Relaxed structures: TaNbC

One point defect at a time was put into TaNbC: C vacancy; Ta vacancy; Ta interstitial. The perfect cell has 27 atoms. Its lattice was held, and the atoms relaxed.

A neutral Ta vacancy in TaNbC (P3m1), 27-atom cell, relaxed in r2SCAN (VASP):
{"group": "R3m", "cell": {"a": 9.37, "c": 14.89}, "sites": [["C", "9b", 0.1015, 0.5508, 0.2192], ["C", "9b", 0.1093, 0.5547, 0.5578], ["C", "9b", 0.1098, 0.5549, 0.8899], ["Nb", "9b", 0.2166, 0.1083, 0.8036], ["Nb", "9b", 0.2177, 0.1089, 0.4738], ["Nb", "9b", 0.2214, 0.4427, 0.8046], ["Ta", "3a", 0, 0, 0.3041], ["Ta", "3a", 0, 0, 0.9749], ["Ta", "18c", 0.0015, 0.3299, 0.6391]]}

A neutral Ta interstitial in TaNbC (P3m1), 27-atom cell, relaxed in r2SCAN (VASP):
{"group": "R3m", "cell": {"a": 9.37, "c": 14.89}, "sites": [["C", "3a", 0, 0, 0.3338], ["C", "3a", 0, 0, 0.6746], ["C", "3a", 0, 0, 0.9941], ["C", "18c", 0.0013, 0.334, 0.6672], ["Nb", "9b", 0.0787, 0.5394, 0.5867], ["Nb", "9b", 0.1093, 0.2186, 0.5851], ["Nb", "9b", 0.11, 0.2199, 0.2465], ["Ta", "3a", 0, 0, 0.8349], ["Ta", "9b", 0.2067, 0.4133, 0.4121], ["Ta", "9b", 0.2178, 0.1089, 0.081], ["Ta", "9b", 0.2199, 0.1099, 0.4194]]}

A neutral Ta interstitial in TaNbC (P3m1), 27-atom cell, relaxed in PBEsol (VASP):
{"group": "R3m", "cell": {"a": 9.308, "c": 14.809}, "sites": [["C", "3a", 0, 0, 0.3334], ["C", "3a", 0, 0, 0.6755], ["C", "3a", 0, 0, 0.9926], ["C", "18c", 0.0008, 0.3338, 0.6669], ["Nb", "9b", 0.0782, 0.5391, 0.5865], ["Nb", "9b", 0.1092, 0.2184, 0.5858], ["Nb", "9b", 0.11, 0.2201, 0.2468], ["Ta", "3a", 0, 0, 0.8351], ["Ta", "9b", 0.2064, 0.4128, 0.4126], ["Ta", "9b", 0.2177, 0.1089, 0.0806], ["Ta", "9b", 0.22, 0.11, 0.4193]]}
